Relaxed structures: C

Films of C with (111) faces were cut to different thicknesses. Hydrogen caps every broken bond. The in-plane lattice was held at the bulk's, and all atoms relaxed.

C (Fd-3m), relaxed in SCAN (GPAW):
{"group": "Fd-3m", "origin": 2, "cell": {"a": 3.549}, "sites": [["C", "8a", 0.125, 0.125, 0.125]]}

The (111) surface of C (Fd-3m), 4.1 Å film, hydrogen-capped, relaxed in r2SCAN (VASP):
6
Lattice="2.5196 0 0 -1.2598 2.1821 0 0 0 17.8069" pbc="T T F"
H 1.26 0.727 6.535
C 1.26 0.727 7.639
C 0 0 8.126
C 0 0 9.681
C 0 1.455 10.168
H 0 1.455 11.272

The (111) surface of C (Fd-3m), 4.1 Å film, hydrogen-capped, relaxed in SCAN (GPAW):
6
Lattice="2.5094 0 0 -1.2547 2.1732 0 0 0 17.8069" pbc="T T F"
H 1.255 0.724 6.547
C 1.255 0.724 7.649
C 0 0 8.131
C 0 0 9.676
C 0 1.449 10.158
H 0 1.449 11.26

The (111) surface of C (Fd-3m), 6.2 Å film, hydrogen-capped, relaxed in r2SCAN (VASP):
8
Lattice="2.5196 0 0 -1.2598 2.1821 0 0 0 19.8604" pbc="T T F"
H 1.26 0.727 6.532
C 1.26 0.727 7.636
C 0 0 8.124
C 0 0 9.674
C 0 1.455 10.187
C 0 1.455 11.737
C 1.26 0.727 12.224
H 1.26 0.727 13.329

The (111) surface of C (Fd-3m), 6.2 Å film, hydrogen-capped, relaxed in SCAN (GPAW):
8
Lattice="2.5094 0 0 -1.2547 2.1732 0 0 0 19.8604" pbc="T T F"
H 1.255 0.724 6.535
C 1.255 0.724 7.639
C 0 0 8.128
C 0 0 9.676
C 0 1.449 10.185
C 0 1.449 11.732
C 1.255 0.724 12.222
H 1.255 0.724 13.325

The (111) surface of C (Fd-3m), 8.2 Å film, hydrogen-capped, relaxed in r2SCAN (VASP):
10
Lattice="2.5196 0 0 -1.2598 2.1821 0 0 0 21.9139" pbc="T T F"
H 1.26 0.727 6.53
C 1.26 0.727 7.634
C 0 0 8.122
C 0 0 9.672
C 0 1.455 10.185
C 0 1.455 11.729
C 1.26 0.727 12.242
C 1.26 0.727 13.792
C 0 0 14.28
H 0 0 15.384

The (111) surface of C (Fd-3m), 8.2 Å film, hydrogen-capped, relaxed in SCAN (GPAW):
10
Lattice="2.5094 0 0 -1.2547 2.1732 0 0 0 21.9139" pbc="T T F"
H 1.255 0.724 6.543
C 1.255 0.724 7.646
C 0 0 8.132
C 0 0 9.674
C 0 1.449 10.186
C 0 1.449 11.728
C 1.255 0.724 12.24
C 1.255 0.724 13.782
C 0 0 14.268
H 0 0 15.371

The (111) surface of C (Fd-3m), 10.3 Å film, hydrogen-capped, relaxed in r2SCAN (VASP):
12
Lattice="2.5196 0 0 -1.2598 2.1821 0 0 0 23.9673" pbc="T T F"
H 1.26 0.727 6.527
C 1.26 0.727 7.632
C 0 0 8.119
C 0 0 9.669
C 0 1.455 10.183
C 0 1.455 11.727
C 1.26 0.727 12.241
C 1.26 0.727 13.785
C 0 0 14.298
C 0 0 15.848
C 0 1.455 16.335
H 0 1.455 17.44
